Relaxed structures: Nb6BiSb

In Nb6BiSb, one Sb atom in 4 was replaced by Ga, Cd or Sn. All runs used one cell of 32 atoms, in which the atoms and the lattice relaxed.

Ga substituting for Sb in Nb6BiSb (Pm-3), 1 in 4, relaxed in PBEsol (GPAW):
{"group": "Im-3", "cell": {"a": 10.513}, "sites": [["Bi", "8c", 0.25, 0.25, 0.25], ["Ga", "2a", 0, 0, 0], ["Nb", "24g", 0, 0.1219, 0.2465], ["Nb", "24g", 0, 0.3763, 0.2499], ["Sb", "6b", 0, 0, 0.5]]}

Cd substituting for Sb in Nb6BiSb (Pm-3), 1 in 4, relaxed in PBEsol (GPAW):
{"group": "Im-3", "cell": {"a": 10.54}, "sites": [["Bi", "8c", 0.25, 0.25, 0.25], ["Cd", "2a", 0, 0, 0], ["Nb", "24g", 0, 0.1229, 0.2512], ["Nb", "24g", 0, 0.3758, 0.2494], ["Sb", "6b", 0, 0, 0.5]]}

Sn substituting for Sb in Nb6BiSb (Pm-3), 1 in 4, relaxed in PBEsol (GPAW):
{"group": "Im-3", "cell": {"a": 10.54}, "sites": [["Bi", "8c", 0.25, 0.25, 0.25], ["Nb", "24g", 0, 0.1232, 0.2507], ["Nb", "24g", 0, 0.3765, 0.2498], ["Sb", "6b", 0, 0, 0.5], ["Sn", "2a", 0, 0, 0]]}
